Computed properties of Ga2Mg5Bi (I4/mmm)

Ga2Mg5Bi was derived from GaBi3 (Pm-3m) by replacing 83.3% of the Bi by Mg in an ordered pattern.

r2SCAN: meta-GGA DFT (VASP), gave the structure
HSE06: hybrid DFT (VASP), at the r2SCAN geometry
PET-MAD-S 1.6: machine-learned potential, relaxed for itself
BEEF-vdW: plane-wave DFT (VASP), relaxed for itself

Computing times, on virtual CPUs of a shared Intel Xeon server
Method | k-points | One run
r2SCAN (VASP) | 7×7×7 | 4.3 min on 1 CPU
BEEF-vdW (VASP) | 7×7×7 | 4.6 min on 1 CPU
LAK (VASP) | 7×7×7 | 5.5 min on 1 CPU
HSE06 (VASP) | 6×6×6 | 8.3 min on 16 CPUs
PET-MAD-S 1.6 | n/a | under 1 s on 1 CPU
One run is the wall time to compute the 8-atom cell from scratch, at fixed geometry with those k-points, plus any analysis of its bands, orbitals and charges, which differs between methods. HSE06 (VASP) takes its exact exchange from every second k-point along each axis.

In a related crystal, the density of states within 0.4 eV of E_F still moved on a denser k-mesh. HSE06 tends to make a metal's bands too wide and its moments too large, so a GGA is often nearer to measurement. BEEF-vdW is a GGA with nonlocal correlation for dispersion forces, fitted with surface chemistry in mind. The density of states is a broadened average over interpolated bands, and can be 20% or more from the value at the Fermi level itself.

The crystal is tetragonal (I4/mmm). Its primitive cell in JSON:
{"lattice_angstrom": [[4.4217, 0.0, 4.3837], [0.0, 4.4217, 4.3837], [0.0, -4.4217, 4.3837]], "species": ["Ga", "Ga", "Mg", "Mg", "Mg", "Mg", "Mg", "Bi"], "fractional": [[0.0, 0.0, 0.0], [0.0, 0.5, 0.5], [0.0, 0.5, 0.0], [0.0, 0.0, 0.5], [0.5, 0.0, 0.0], [0.5, 0.5, 0.5], [0.5, 0.0, 0.5], [0.5, 0.5, 0.0]]}

Method | Formation energy (eV/atom) | Volume per atom (Å³) | Bulk modulus (GPa) | Density of states within 0.4 eV of E_F (states/eV per atom)
r2SCAN | −0.064 | 21.43 | n/a | 0.30
HSE06 | n/a | n/a | n/a | 0.37
PET-MAD-S 1.6 | −0.068 | 21.47 | 50 | n/a
BEEF-vdW | −0.064 | 22.52 | 39 | 0.35

It has no band gap in r2SCAN. It has none in HSE06 either.

At 0 K, PET-MAD-S 1.6 finds no imaginary vibration in a supercell of 64 atoms. Its r2SCAN energy of mixing from GaBi3 and GaMg3 in the Pm-3m structure is −45 meV/atom.